Relaxed structures: CdZn3O4

In CdZn3O4, one Zn atom in 12 (site 5 of 6) was replaced by Y or In. All runs used one cell of 32 atoms, in which the atoms and the lattice relaxed.

Y substituting for Zn (site 5 of 6) in CdZn3O4 (Cm), 1 in 12, relaxed in PBE:
32
Lattice="6.2051 1.6955 -0.0435 -0.0037 6.7955 -0.002 0.5809 -1.7022 10.4057" pbc="T T T"
O 3.499 1.68 0.971
O 3.482 5.116 0.996
O 0.149 1.694 1.189
O 0.106 5.095 1.256
Zn 5.361 1.729 1.674
Zn 5.355 5.052 1.67
Zn 1.921 1.715 2.169
Zn 1.897 5.074 2.192
O 2.056 3.388 3.342
O 2.031 0.003 3.356
O 4.992 1.804 3.664
O 5.008 4.972 3.658
Zn 3.896 3.394 4.208
Y 4.026 6.779 4.308
Zn 0.546 0.068 4.717
Zn 0.583 3.328 4.695
O 0.321 5.093 5.689
O 0.571 1.701 5.831
O 3.653 3.433 6.184
O 3.565 -0.031 6.401
Cd 2.276 5.024 6.92
Cd 2.446 1.776 7.036
Zn 5.369 3.412 7.242
Zn 5.357 6.778 7.355
O 5.486 1.714 8.361
O 5.498 5.075 8.387
O 1.845 5.08 9.08
O 1.886 1.709 9.155
Zn 0.95 0.003 9.565
Zn 0.926 3.389 9.632
Cd 3.941 1.705 9.999
Cd 3.891 5.083 9.955

In substituting for Zn (site 5 of 6) in CdZn3O4 (Cm), 1 in 12, relaxed in PBE:
32
Lattice="6.2232 1.6858 -0.0206 -0.0026 6.7526 -0.0024 0.6208 -1.6921 10.3878" pbc="T T T"
O 3.506 1.681 0.99
O 3.49 5.072 0.997
O 0.133 1.689 1.21
O 0.109 5.06 1.238
Zn 5.362 1.703 1.709
Zn 5.347 5.041 1.706
Zn 1.917 1.721 2.175
Zn 1.9 5.029 2.183
O 2.008 0.001 3.336
O 2.057 3.373 3.354
O 4.978 1.743 3.705
O 4.987 4.998 3.702
Zn 3.887 3.374 4.241
In 3.936 6.743 4.25
Zn 0.523 0.028 4.73
Zn 0.562 3.347 4.7
O 0.583 1.691 5.802
O 0.497 5.06 5.751
O 3.71 3.383 6.214
O 3.682 -0.014 6.328
Cd 2.411 5.016 6.936
Cd 2.469 1.729 6.982
Zn 5.427 3.381 7.252
Zn 5.453 6.741 7.311
O 5.557 1.695 8.374
O 5.555 5.051 8.389
O 1.939 1.69 9.116
O 1.914 5.053 9.084
Zn 0.989 0.001 9.569
Zn 0.974 3.367 9.601
Cd 3.987 1.687 9.969
Cd 3.956 5.058 9.956
